Relaxed structures: LiCuS2

Films of LiCuS2 with (100) faces were cut to different thicknesses. Each has the bulk's composition, and bare surfaces. Indices refer to the conventional cell of the ordered crystal (Pnnm). The in-plane lattice was held at the bulk's, and all atoms relaxed.

The (100) surface of LiCuS2 (Pnnm), 5.8 Å film, relaxed in PBEsol (GPAW):
8
Lattice="6.5208 0 0 0 3.3585 0 0 0 18.099" pbc="T T F"
S 5.366 1.679 6.394
Cu 6.426 0 7.35
Li 3.512 1.679 7.978
S 0.997 1.679 8.316
S 4.258 0 9.783
Li 0.252 0 10.121
Cu 3.166 1.679 10.749
S 2.106 0 11.705

The (100) surface of LiCuS2 (Pnnm), 8.8 Å film, relaxed in PBEsol (GPAW):
12
Lattice="6.5208 0 0 0 3.3585 0 0 0 21.0161" pbc="T T F"
S 5.403 1.679 6.487
Cu 6.364 0 7.553
Li 3.293 1.679 7.746
S 0.925 1.679 8.533
S 4.21 0 9.402
Li 0 0 10.508
Cu 3.26 1.679 10.508
S 2.311 0 11.614
S 5.595 1.679 12.483
Li 3.227 1.679 13.27
Cu 0.156 0 13.463
S 1.117 1.679 14.529

The (100) surface of LiCuS2 (Pnnm), 11.7 Å film, relaxed in PBEsol (GPAW):
16
Lattice="6.5208 0 0 0 3.3585 0 0 0 23.9333" pbc="T T F"
S 5.385 1.679 6.47
Cu 6.375 0 7.505
Li 3.332 1.679 7.805
S 0.95 1.679 8.466
S 4.236 0 9.47
Li 0.131 0 10.396
Cu 3.329 1.679 10.622
S 2.344 0 11.69
S 5.604 1.679 12.243
Cu 0.069 0 13.311
Li 3.392 1.679 13.537
S 0.976 1.679 14.463
S 4.211 0 15.467
Li 0.072 0 16.129
Cu 3.115 1.679 16.429
S 2.124 0 17.463
